Cd2Al (P-62m)

Cd2Al was derived from Ag2Al (P-62m) by replacing Ag by Cd.

PBEsol: plane-wave DFT, gave the structure
HSE06: hybrid DFT, relaxed for itself
PET-OMAD-S: machine-learned potential, relaxed for itself
r2SCAN: meta-GGA DFT, relaxed for itself

Computing times, on virtual CPUs of a shared AMD EPYC server
Method | k-points | One run
PBEsol | 5×5×12 | 37 s on 1 CPU
r2SCAN | 5×5×12 | 68 s on 1 CPU
HISS | 5×5×11 | 88 s on 8 CPUs
HSE06 | 5×5×11 | 78 s on 8 CPUs
PET-OMAD-S | n/a | under 1 s on 1 CPU
One run is the wall time to compute the 9-atom cell from scratch, at fixed geometry with those k-points, plus any analysis of its bands, orbitals and charges, which differs between methods.

HSE06 tends to make a metal's bands too wide and its moments too large, so a GGA is often nearer to measurement. The density of states is a broadened average over interpolated bands, and can be 20% or more from the value at the Fermi level itself. A review of the runs doubts the density of states from HSE06 and HISS, as the k-mesh, or the interpolation on it, may be too coarse.

The crystal is hexagonal (P-62m). Its primitive cell in extended XYZ format, in Å:
9
Lattice="8.6127 0 0 -4.3063 7.4588 0 0 0 2.839" pbc="T T T"
Al 0 0 0
Al 4.306 2.486 1.42
Al 0 4.973 1.42
Cd -2.661 4.608 0
Cd 5.321 0 0
Cd 1.646 2.851 0
Cd -1.245 2.157 1.42
Cd 2.491 0 1.42
Cd 3.061 5.302 1.42

At 0 K, PBEsol finds an imaginary vibration in a supercell of 216 atoms, which may only come from too few k-points, though HSE06 finds no imaginary vibration at the zone centre. In PBEsol it is unstable against its elements.

Formation energy (eV/atom): PBEsol gives 0.142, HSE06 gives 0.147, PET-OMAD-S gives 0.122, r2SCAN gives 0.176
Volume per atom (Å³): PBEsol gives 20.26, HSE06 gives 21.44, PET-OMAD-S gives 20.10, r2SCAN gives 21.01
Bulk modulus (GPa): PBEsol gives 58
Density of states at E_F (states/eV per atom): PBEsol gives 0.36, HSE06 gives 0.26, r2SCAN gives 0.33
Shear modulus (GPa): PBEsol gives 4
Debye temperature from elasticity (K): PBEsol gives 97

It has no band gap in PBEsol, and the states at the Fermi level are mainly Al p and Cd s. It has none in HISS or HSE06 either. With 7×7×16 k-points in place of 5×5×12, PBEsol gives a density of states at E_F of 0.40 states/eV per atom.